Relaxed structures: YCu4Ga6

The amount of Si in YCu4Ga6 was varied, by putting it in place of one Ga atom (12-fold site) in cells of 33, 22 and 11 atoms. In each cell the atoms and the lattice relaxed.

YCu4Ga6 (P-6m2), relaxed in LDA (VASP):
{"group": "P-6m2", "cell": {"a": 6.94, "c": 3.903}, "sites": [["Cu", "1c", "1/3", "2/3", 0], ["Cu", "3k", 0.4176, 0.2088, 0.5], ["Ga", "3j", 0.5345, 0.0691, 0], ["Ga", "3k", 0.1964, 0.3927, 0.5], ["Y", "1a", 0, 0, 0]]}

YCu4Ga6 (P-6m2), relaxed in r2SCAN+SOC (our DFT code):
{"group": "P-6m2", "cell": {"a": 7.031, "c": 3.975}, "sites": [["Cu", "1c", "1/3", "2/3", 0], ["Cu", "3k", 0.4178, 0.2089, 0.5], ["Ga", "3j", 0.5349, 0.0698, 0], ["Ga", "3k", 0.1976, 0.3951, 0.5], ["Y", "1a", 0, 0, 0]]}

Si substituting for Ga (12-fold site) in YCu4Ga6 (P-6m2), 5.56% Si, relaxed in r2SCAN (our DFT code):
33
Lattice="-7.0073 -0.066 -3.9567 3.5545 6.1566 -3.9453 3.4465 -6.1015 -3.9567" pbc="T T T"
Ga -1.458 -3.286 -7.9
Ga 1.369 -3.266 -7.894
Y -0.035 0.011 -7.906
Ga -3.48 0.403 -7.899
Ga 3.505 0.433 -7.917
Ga -2.098 2.798 -7.913
Y -3.416 5.987 -7.919
Ga -3.562 -3.785 -5.966
Ga 2.059 -1.192 -5.963
Cu 2.206 1.309 -5.95
Cu 3.575 3.645 -5.957
Ga 1.455 4.925 -5.968
Cu -1.356 -4.864 -5.932
Cu 1.288 -4.858 -5.933
Ga 3.461 -3.671 -5.887
Cu -0.028 -2.565 -5.934
Si -4.94 -1.262 -5.933
Ga -2.066 -1.194 -5.9
Ga 4.897 -1.176 -5.914
Cu -4.825 1.169 -5.898
Cu -2.174 1.268 -5.907
Cu 4.814 1.3 -5.948
Ga 0.012 2.434 -5.941
Cu -3.486 3.522 -5.904
Ga -1.393 4.899 -5.892
Ga -1.446 -3.265 -3.966
Ga 1.352 -3.31 -3.967
Cu -3.614 -2.036 -4.023
Cu 3.401 -1.957 -3.886
Y 0.106 0.016 -3.936
Ga -3.466 0.415 -3.942
Ga 2.176 2.846 -3.949
Cu 0.061 4.067 -3.949

Si substituting for Ga (12-fold site) in YCu4Ga6 (P-6m2), 5.56% Si, relaxed in PBEsol (our DFT code):
33
Lattice="-6.9959 -0.0561 -3.9285 3.5397 6.1309 -3.9163 3.4494 -6.0867 -3.9285" pbc="T T T"
Ga 3.503 0.425 -7.857
Ga -2.1 2.798 -7.853
Y -3.418 5.976 -7.864
Ga -1.454 -3.271 -7.843
Ga 1.374 -3.262 -7.84
Y -0.036 0.01 -7.849
Ga -3.483 0.404 -7.845
Cu -1.344 -4.848 -5.888
Cu 1.292 -4.844 -5.891
Ga -3.546 -3.778 -5.923
Cu -0.022 -2.559 -5.894
Si -4.936 -1.248 -5.891
Ga -2.05 -1.187 -5.859
Ga 2.048 -1.184 -5.919
Ga 4.903 -1.172 -5.874
Cu -4.818 1.174 -5.859
Cu -2.177 1.263 -5.867
Cu 2.201 1.302 -5.907
Cu 4.804 1.294 -5.902
Ga 0.008 2.411 -5.895
Cu -3.486 3.513 -5.862
Cu 3.561 3.625 -5.911
Ga -1.409 4.89 -5.851
Ga 1.455 4.91 -5.922
Ga 3.462 -3.675 -5.847
Cu -3.6 -2.032 -3.991
Ga -1.443 -3.251 -3.938
Ga 1.358 -3.289 -3.939
Cu 3.407 -1.957 -3.862
Y 0.102 0.012 -3.906
Ga -3.47 0.408 -3.914
Ga 2.156 2.84 -3.92
Cu 0.05 4.056 -3.92

Si substituting for Ga (12-fold site) in YCu4Ga6 (P-6m2), 5.56% Si, relaxed in r2SCAN+SOC (our DFT code):
33
Lattice="-7.0159 -0.0597 -3.9529 3.552 6.1523 -3.9391 3.4562 -6.1058 -3.9529" pbc="T T T"
Ga -1.46 -3.286 -7.89
Ga 1.373 -3.273 -7.888
Y -0.037 0.01 -7.897
Ga -3.49 0.406 -7.893
Ga 3.511 0.43 -7.905
Ga -2.107 2.802 -7.9
Y -3.424 5.991 -7.907
Ga -3.559 -3.78 -5.959
Ga 2.063 -1.196 -5.956
Ga 1.451 4.921 -5.959
Cu -1.352 -4.865 -5.923
Cu 1.296 -4.862 -5.927
Ga 3.47 -3.675 -5.882
Cu -0.025 -2.566 -5.931
Si -4.943 -1.259 -5.927
Ga -2.068 -1.198 -5.895
Ga 4.903 -1.181 -5.906
Cu -4.832 1.173 -5.893
Cu -2.18 1.265 -5.901
Cu 2.205 1.307 -5.945
Cu 4.82 1.297 -5.939
Ga 0.008 2.432 -5.934
Cu -3.495 3.525 -5.896
Cu 3.574 3.64 -5.947
Ga -1.399 4.899 -5.885
Ga -1.446 -3.262 -3.964
Ga 1.354 -3.309 -3.965
Cu -3.615 -2.034 -4.018
Cu 3.408 -1.962 -3.883
Y 0.106 0.012 -3.933
Ga -3.476 0.418 -3.936
Ga 2.172 2.845 -3.944
Cu 0.056 4.066 -3.944

Si substituting for Ga (12-fold site) in YCu4Ga6 (P-6m2), 5.56% Si, relaxed in HSE06 (our DFT code):
33
Lattice="-7.041 -0.0969 -4.0002 3.5975 6.2311 -3.9877 3.4365 -6.1462 -4.0002" pbc="T T T"
Ga -1.479 -3.326 -7.986
Ga 1.366 -3.297 -7.977
Y -0.045 0.015 -7.992
Ga -3.489 0.394 -7.985
Ga 3.529 0.45 -8.007
Ga -2.095 2.808 -7.999
Y -3.389 6.011 -8.012
Cu -1.389 -4.914 -5.992
Cu 1.29 -4.909 -5.998
Ga -3.61 -3.827 -6.036
Cu -0.046 -2.587 -6.004
Si -4.969 -1.296 -5.998
Ga -2.097 -1.207 -5.961
Ga 2.062 -1.2 -6.042
Ga 4.907 -1.164 -5.978
Cu -4.842 1.159 -5.957
Cu -2.174 1.271 -5.967
Cu 2.216 1.323 -6.022
Cu 4.844 1.328 -6.017
Ga 0.016 2.463 -6.006
Cu -3.484 3.549 -5.962
Cu 3.607 3.695 -6.027
Ga 1.474 4.976 -6.04
Ga 3.459 -3.684 -5.944
Ga -1.375 4.944 -5.942
Cu -3.661 -2.06 -4.063
Ga -1.466 -3.303 -4.011
Ga 1.339 -3.347 -4.015
Y 0.132 0.01 -3.972
Ga -3.475 0.413 -3.981
Ga 2.217 2.871 -3.992
Cu 0.089 4.1 -3.992
Cu 3.387 -1.949 -3.934

Si substituting for Ga (12-fold site) in YCu4Ga6 (P-6m2), 8.33% Si, relaxed in r2SCAN (our DFT code):
{"group": "Amm2", "cell": {"a": 7.918, "b": 7.165, "c": 11.946}, "sites": [["Cu", "2a", 0, 0, 0.7931], ["Cu", "2b", 0.5, 0, 0.7915], ["Cu", "4c", 0.2571, 0, 0.3262], ["Cu", "4d", 0, 0.1843, 0.603], ["Cu", "4e", 0.5, 0.1975, 0.606], ["Ga", "2a", 0, 0, 0.1969], ["Ga", "4c", 0.2547, 0, 0.5337], ["Ga", "4d", 0, 0.203, 0.3983], ["Ga", "4e", 0.5, 0.2091, 0.4003], ["Ga", "8f", 0.2494, 0.1947, 0.7344], ["Si", "2b", 0.5, 0, 0.1992], ["Y", "4c", 0.2516, 0, 0.0065]]}

Si substituting for Ga (12-fold site) in YCu4Ga6 (P-6m2), 8.33% Si, relaxed in PBEsol (our DFT code):
{"group": "Amm2", "cell": {"a": 7.865, "b": 7.139, "c": 11.926}, "sites": [["Cu", "2a", 0, 0, 0.7934], ["Cu", "2b", 0.5, 0, 0.7914], ["Cu", "4c", 0.2568, 0, 0.326], ["Cu", "4d", 0, 0.1843, 0.6034], ["Cu", "4e", 0.5, 0.1967, 0.606], ["Ga", "2a", 0, 0, 0.196], ["Ga", "4c", 0.2544, 0, 0.533], ["Ga", "4d", 0, 0.2041, 0.3991], ["Ga", "4e", 0.5, 0.2101, 0.4007], ["Ga", "8f", 0.2494, 0.1951, 0.7345], ["Si", "2b", 0.5, 0, 0.1981], ["Y", "4c", 0.2518, 0, 0.0067]]}

Si substituting for Ga (12-fold site) in YCu4Ga6 (P-6m2), 8.33% Si, relaxed in r2SCAN+SOC (our DFT code):
{"group": "Amm2", "cell": {"a": 7.918, "b": 7.172, "c": 11.931}, "sites": [["Cu", "2a", 0, 0, 0.7933], ["Cu", "2b", 0.5, 0, 0.7914], ["Cu", "4c", 0.2572, 0, 0.326], ["Cu", "4d", 0, 0.1842, 0.603], ["Cu", "4e", 0.5, 0.1974, 0.606], ["Ga", "2a", 0, 0, 0.197], ["Ga", "4c", 0.2547, 0, 0.5338], ["Ga", "4d", 0, 0.203, 0.3982], ["Ga", "4e", 0.5, 0.2094, 0.4001], ["Ga", "8f", 0.2493, 0.1945, 0.7346], ["Si", "2b", 0.5, 0, 0.1991], ["Y", "4c", 0.2517, 0, 0.0067]]}

Si substituting for Ga (12-fold site) in YCu4Ga6 (P-6m2), 8.33% Si, relaxed in HSE06 (our DFT code):
{"group": "Amm2", "cell": {"a": 7.99, "b": 7.252, "c": 11.996}, "sites": [["Cu", "2a", 0, 0, 0.7922], ["Cu", "2b", 0.5, 0, 0.7943], ["Cu", "4c", 0.2427, 0, 0.3251], ["Cu", "4d", 0, 0.1981, 0.6058], ["Cu", "4e", 0.5, 0.1846, 0.603], ["Ga", "2b", 0.5, 0, 0.1966], ["Ga", "4c", 0.2451, 0, 0.5342], ["Ga", "4d", 0, 0.2087, 0.3995], ["Ga", "4e", 0.5, 0.2022, 0.3978], ["Ga", "8f", 0.2506, 0.1941, 0.7349], ["Si", "2a", 0, 0, 0.1988], ["Y", "4c", 0.2475, 0, 0.0073]]}

Si substituting for Ga (12-fold site) in YCu4Ga6 (P-6m2), 16.7% Si, relaxed in r2SCAN (our DFT code):
11
Lattice="0 0 3.9233 6.9882 0.1045 0 -3.4036 6.1042 0" pbc="T T T"
Ga 3.537 0.505 0
Ga 2.112 2.92 0
Ga 4.916 2.893 0
Cu -0.059 4.173 0
Y -3.31 6.05 0
Cu 2.186 1.265 1.962
Cu 4.847 1.341 1.962
Ga 0.018 2.423 1.962
Cu 3.582 3.683 1.962
Si -1.341 4.913 1.962
Ga 1.495 4.982 1.962

Si substituting for Ga (12-fold site) in YCu4Ga6 (P-6m2), 16.7% Si, relaxed in PBEsol (our DFT code):
11
Lattice="0 0 3.9005 6.9665 0.1007 0 -3.396 6.0835 0" pbc="T T T"
Ga 3.523 0.496 0
Ga 2.102 2.909 0
Ga 4.903 2.885 0
Cu -0.057 4.156 0
Y -3.302 6.029 0
Cu 2.18 1.261 1.95
Cu 4.828 1.336 1.95
Ga 0.016 2.404 1.95
Cu 3.569 3.666 1.95
Si -1.347 4.901 1.95
Ga 1.496 4.968 1.95

Si substituting for Ga (12-fold site) in YCu4Ga6 (P-6m2), 16.7% Si, relaxed in LDA (VASP):
11
Lattice="0 0 3.8666 6.8967 0.091 0 -3.3696 6.0182 0" pbc="T T T"
Ga 3.485 0.486 0
Ga 4.848 2.848 0
Ga 2.083 2.87 0
Cu -0.05 4.102 0
Y -3.291 5.973 0
Cu 2.158 1.247 1.933
Cu 4.775 1.316 1.933
Ga 0.015 2.373 1.933
Cu 3.526 3.617 1.933
Si -1.341 4.847 1.933
Ga 1.48 4.91 1.933

Si substituting for Ga (12-fold site) in YCu4Ga6 (P-6m2), 16.7% Si, relaxed in r2SCAN+SOC (our DFT code):
11
Lattice="0 0 3.9241 6.9807 0.1142 0 -3.3915 6.1026 0" pbc="T T T"
Ga 3.536 0.508 0
Ga 2.117 2.922 0
Ga 4.917 2.901 0
Cu -0.053 4.175 0
Y -3.299 6.049 0
Cu 2.185 1.268 1.962
Cu 4.842 1.349 1.962
Ga 0.018 2.425 1.962
Cu 3.583 3.691 1.962
Si -1.332 4.913 1.962
Ga 1.498 4.989 1.962

Si substituting for Ga (12-fold site) in YCu4Ga6 (P-6m2), 16.7% Si, relaxed in HSE06 (our DFT code):
11
Lattice="0 0 3.9625 7.0253 0.1283 0 -3.4015 6.1482 0" pbc="T T T"
Ga 3.565 0.529 0
Ga 4.948 2.925 0
Ga 2.127 2.956 0
Cu -0.068 4.224 0
Y -3.28 6.078 0
Cu 2.204 1.288 1.981
Cu 4.892 1.36 1.981
Ga 0.022 2.455 1.981
Cu 3.61 3.724 1.981
Si -1.336 4.956 1.981
Ga 1.509 5.031 1.981
